Relaxed structures: Ta2Si

In Ta2Si, one Ta atom in 16 was replaced by K, Ni or Lu. All runs used one cell of 24 atoms, in which the atoms and the lattice relaxed.

Ta2Si (I4/mcm), relaxed in SOGGA11 (VASP):
{"group": "I4/mcm", "cell": {"a": 6.227, "c": 5.121}, "sites": [["Si", "4a", 0, 0, 0.25], ["Ta", "8h", 0.1637, 0.3363, 0]]}

K substituting for Ta in Ta2Si (I4/mcm), 1 in 16, relaxed in r2SCAN (our DFT code):
{"group": "Imm2", "cell": {"a": 8.87, "b": 10.178, "c": 8.7}, "sites": [["K", "2b", 0, 0.5, 0.3698], ["Si", "8e", 0.2459, 0.1272, 0.751], ["Si", "8e", 0.2496, 0.3749, 0.7447], ["Ta", "2a", 0, 0, 0.3311], ["Ta", "2a", 0, 0, 0.6615], ["Ta", "2b", 0, 0.5, 0.6674], ["Ta", "4c", 0.1525, 0, 0.0007], ["Ta", "4c", 0.1653, 0.5, 0.9972], ["Ta", "4d", 0, 0.2516, 0.1641], ["Ta", "4d", 0, 0.253, 0.836], ["Ta", "8e", 0.163, 0.2431, 0.4978]]}

K substituting for Ta in Ta2Si (I4/mcm), 1 in 16, relaxed in PBEsol (our DFT code):
{"group": "Imm2", "cell": {"a": 8.813, "b": 10.15, "c": 8.655}, "sites": [["K", "2b", 0, 0.5, 0.3681], ["Si", "8e", 0.2465, 0.1267, 0.7513], ["Si", "8e", 0.2498, 0.3749, 0.7448], ["Ta", "2a", 0, 0, 0.3323], ["Ta", "2a", 0, 0, 0.6613], ["Ta", "2b", 0, 0.5, 0.6665], ["Ta", "4c", 0.1525, 0, 0.0006], ["Ta", "4c", 0.1644, 0.5, 0.9971], ["Ta", "4d", 0, 0.2517, 0.1631], ["Ta", "4d", 0, 0.2529, 0.8365], ["Ta", "8e", 0.1624, 0.2432, 0.4982]]}

K substituting for Ta in Ta2Si (I4/mcm), 1 in 16, relaxed in SOGGA11 (VASP):
{"group": "Imm2", "cell": {"a": 8.977, "b": 10.356, "c": 8.792}, "sites": [["K", "2b", 0, 0.5, 0.3687], ["Si", "8e", 0.245, 0.1287, 0.751], ["Si", "8e", 0.2498, 0.3749, 0.7436], ["Ta", "2a", 0, 0, 0.3301], ["Ta", "2a", 0, 0, 0.6609], ["Ta", "2b", 0, 0.5, 0.6778], ["Ta", "4c", 0.1502, 0, 0.0003], ["Ta", "4c", 0.1663, 0.5, 0.996], ["Ta", "4d", 0, 0.2502, 0.1641], ["Ta", "4d", 0, 0.2538, 0.8373], ["Ta", "8e", 0.1624, 0.2414, 0.4971]]}

K substituting for Ta in Ta2Si (I4/mcm), 1 in 16, relaxed in HSE06 (our DFT code):
{"group": "Imm2", "cell": {"a": 8.87, "b": 10.165, "c": 8.696}, "sites": [["K", "2b", 0, 0.5, 0.3678], ["Si", "8e", 0.2462, 0.127, 0.7513], ["Si", "8e", 0.2493, 0.375, 0.745], ["Ta", "2a", 0, 0, 0.3304], ["Ta", "2a", 0, 0, 0.6626], ["Ta", "2b", 0, 0.5, 0.6652], ["Ta", "4c", 0.1533, 0, 0.0015], ["Ta", "4c", 0.1661, 0.5, 0.9975], ["Ta", "4d", 0, 0.251, 0.1651], ["Ta", "4d", 0, 0.2531, 0.8348], ["Ta", "8e", 0.1633, 0.2431, 0.4978]]}

K substituting for Ta in Ta2Si (I4/mcm), 1 in 16, relaxed in HISS (our DFT code):
{"group": "Imm2", "cell": {"a": 8.851, "b": 10.122, "c": 8.673}, "sites": [["K", "2b", 0, 0.5, 0.3677], ["Si", "8e", 0.2463, 0.127, 0.7514], ["Si", "8e", 0.2491, 0.3751, 0.7452], ["Ta", "2a", 0, 0, 0.33], ["Ta", "2a", 0, 0, 0.6631], ["Ta", "2b", 0, 0.5, 0.6632], ["Ta", "4c", 0.1538, 0, 0.0016], ["Ta", "4c", 0.1663, 0.5, 0.9975], ["Ta", "4d", 0, 0.2508, 0.1656], ["Ta", "4d", 0, 0.2532, 0.8342], ["Ta", "8e", 0.1635, 0.2432, 0.4979]]}

Ni substituting for Ta in Ta2Si (I4/mcm), 1 in 16, relaxed in r2SCAN (our DFT code):
{"group": "Imm2", "cell": {"a": 8.693, "b": 10.045, "c": 8.674}, "sites": [["Ni", "2b", 0, 0.5, 0.318], ["Si", "8e", 0.2441, 0.3764, 0.2538], ["Si", "8e", 0.2491, 0.3747, 0.7501], ["Ta", "2a", 0, 0, 0.3381], ["Ta", "2a", 0, 0, 0.6673], ["Ta", "2b", 0, 0.5, 0.6484], ["Ta", "4c", 0.1596, 0, 0.0035], ["Ta", "4c", 0.1626, 0.5, 0.9982], ["Ta", "4d", 0, 0.2491, 0.1642], ["Ta", "4d", 0, 0.2514, 0.8355], ["Ta", "8e", 0.1617, 0.2493, 0.5025]]}

Ni substituting for Ta in Ta2Si (I4/mcm), 1 in 16, relaxed in PBEsol (our DFT code):
{"group": "Imm2", "cell": {"a": 8.65, "b": 10.02, "c": 8.633}, "sites": [["Ni", "2b", 0, 0.5, 0.3207], ["Si", "8e", 0.2441, 0.3766, 0.2537], ["Si", "8e", 0.249, 0.3747, 0.75], ["Ta", "2a", 0, 0, 0.3385], ["Ta", "2a", 0, 0, 0.6665], ["Ta", "2b", 0, 0.5, 0.6477], ["Ta", "4c", 0.159, 0, 0.0034], ["Ta", "4c", 0.1621, 0.5, 0.9981], ["Ta", "4d", 0, 0.2494, 0.1638], ["Ta", "4d", 0, 0.2511, 0.836], ["Ta", "8e", 0.1613, 0.2493, 0.5023]]}

Ni substituting for Ta in Ta2Si (I4/mcm), 1 in 16, relaxed in SOGGA11 (VASP):
{"group": "Imm2", "cell": {"a": 8.801, "b": 10.189, "c": 8.756}, "sites": [["Ni", "2b", 0, 0.5, 0.3212], ["Si", "8e", 0.2453, 0.3757, 0.2532], ["Si", "8e", 0.2493, 0.3749, 0.7501], ["Ta", "2a", 0, 0, 0.3376], ["Ta", "2a", 0, 0, 0.6669], ["Ta", "2b", 0, 0.5, 0.6504], ["Ta", "4c", 0.1593, 0, 0.0034], ["Ta", "4c", 0.1628, 0.5, 0.9981], ["Ta", "4d", 0, 0.2487, 0.1644], ["Ta", "4d", 0, 0.2519, 0.835], ["Ta", "8e", 0.1612, 0.2501, 0.5022]]}

Ni substituting for Ta in Ta2Si (I4/mcm), 1 in 16, relaxed in HSE06 (our DFT code):
{"group": "Imm2", "cell": {"a": 8.696, "b": 10.045, "c": 8.669}, "sites": [["Ni", "2b", 0, 0.5, 0.317], ["Si", "8e", 0.2439, 0.3763, 0.254], ["Si", "8e", 0.2491, 0.3748, 0.75], ["Ta", "2a", 0, 0, 0.3374], ["Ta", "2a", 0, 0, 0.6683], ["Ta", "2b", 0, 0.5, 0.6483], ["Ta", "4c", 0.1599, 0, 0.0037], ["Ta", "4c", 0.1632, 0.5, 0.998], ["Ta", "4d", 0, 0.2488, 0.1649], ["Ta", "4d", 0, 0.2517, 0.8347], ["Ta", "8e", 0.1622, 0.2491, 0.5026]]}

Ni substituting for Ta in Ta2Si (I4/mcm), 1 in 16, relaxed in HISS (our DFT code):
{"group": "Imm2", "cell": {"a": 8.677, "b": 10.004, "c": 8.647}, "sites": [["Ni", "2b", 0, 0.5, 0.3155], ["Si", "8e", 0.2438, 0.3762, 0.2542], ["Si", "8e", 0.2491, 0.3748, 0.75], ["Ta", "2a", 0, 0, 0.3373], ["Ta", "2a", 0, 0, 0.6689], ["Ta", "2b", 0, 0.5, 0.648], ["Ta", "4c", 0.16, 0, 0.0037], ["Ta", "4c", 0.1634, 0.5, 0.9979], ["Ta", "4d", 0, 0.2486, 0.165], ["Ta", "4d", 0, 0.2519, 0.8344], ["Ta", "8e", 0.1625, 0.2489, 0.5028]]}

Lu substituting for Ta in Ta2Si (I4/mcm), 1 in 16, relaxed in r2SCAN (our DFT code):
{"group": "Imm2", "cell": {"a": 8.795, "b": 10.151, "c": 8.735}, "sites": [["Lu", "2b", 0, 0.5, 0.3464], ["Si", "8e", 0.2471, 0.1267, 0.7495], ["Si", "8e", 0.2497, 0.1252, 0.249], ["Ta", "2a", 0, 0, 0.3355], ["Ta", "2a", 0, 0, 0.662], ["Ta", "2b", 0, 0.5, 0.6713], ["Ta", "4c", 0.1598, 0, 0.0003], ["Ta", "4c", 0.1639, 0.5, 0.9997], ["Ta", "4d", 0, 0.2492, 0.1613], ["Ta", "4d", 0, 0.2507, 0.8361], ["Ta", "8e", 0.1628, 0.2494, 0.499]]}

Lu substituting for Ta in Ta2Si (I4/mcm), 1 in 16, relaxed in PBEsol (our DFT code):
{"group": "Imm2", "cell": {"a": 8.746, "b": 10.129, "c": 8.687}, "sites": [["Lu", "2b", 0, 0.5, 0.3468], ["Si", "8e", 0.2472, 0.1264, 0.7496], ["Si", "8e", 0.2496, 0.1252, 0.2488], ["Ta", "2a", 0, 0, 0.3358], ["Ta", "2a", 0, 0, 0.6613], ["Ta", "2b", 0, 0.5, 0.6712], ["Ta", "4c", 0.1591, 0, 0.0001], ["Ta", "4c", 0.1634, 0.5, 0.9995], ["Ta", "4d", 0, 0.2496, 0.1611], ["Ta", "4d", 0, 0.2506, 0.8365], ["Ta", "8e", 0.1625, 0.2492, 0.4991]]}

Lu substituting for Ta in Ta2Si (I4/mcm), 1 in 16, relaxed in SOGGA11 (VASP):
{"group": "Imm2", "cell": {"a": 8.892, "b": 10.317, "c": 8.825}, "sites": [["Lu", "2b", 0, 0.5, 0.3475], ["Si", "8e", 0.2462, 0.1277, 0.7488], ["Si", "8e", 0.2495, 0.1252, 0.2491], ["Ta", "2a", 0, 0, 0.3355], ["Ta", "2a", 0, 0, 0.6616], ["Ta", "2b", 0, 0.5, 0.6768], ["Ta", "4c", 0.1591, 0, 0.0003], ["Ta", "4c", 0.1639, 0.5, 0.9995], ["Ta", "4d", 0, 0.2482, 0.1601], ["Ta", "4d", 0, 0.2507, 0.8366], ["Ta", "8e", 0.1625, 0.2497, 0.4986]]}

Lu substituting for Ta in Ta2Si (I4/mcm), 1 in 16, relaxed in HSE06 (our DFT code):
{"group": "Imm2", "cell": {"a": 8.8, "b": 10.147, "c": 8.737}, "sites": [["Lu", "2b", 0, 0.5, 0.3461], ["Si", "8e", 0.2469, 0.1268, 0.7494], ["Si", "8e", 0.2498, 0.1252, 0.2491], ["Ta", "2a", 0, 0, 0.3349], ["Ta", "2a", 0, 0, 0.6631], ["Ta", "2b", 0, 0.5, 0.6722], ["Ta", "4c", 0.1607, 0, 0.0005], ["Ta", "4c", 0.1646, 0.5, 0.9999], ["Ta", "4d", 0, 0.2486, 0.1615], ["Ta", "4d", 0, 0.2507, 0.8352], ["Ta", "8e", 0.1633, 0.2496, 0.4988]]}

Lu substituting for Ta in Ta2Si (I4/mcm), 1 in 16, relaxed in HISS (our DFT code):
{"group": "Imm2", "cell": {"a": 8.781, "b": 10.101, "c": 8.718}, "sites": [["Lu", "2b", 0, 0.5, 0.3455], ["Si", "8e", 0.247, 0.1268, 0.7495], ["Si", "8e", 0.25, 0.1252, 0.2492], ["Ta", "2a", 0, 0, 0.3347], ["Ta", "2a", 0, 0, 0.6635], ["Ta", "2b", 0, 0.5, 0.6713], ["Ta", "4c", 0.1612, 0, 0.0007], ["Ta", "4c", 0.1649, 0.5, 0], ["Ta", "4d", 0, 0.2484, 0.1618], ["Ta", "4d", 0, 0.2507, 0.8349], ["Ta", "8e", 0.1634, 0.2496, 0.4989]]}
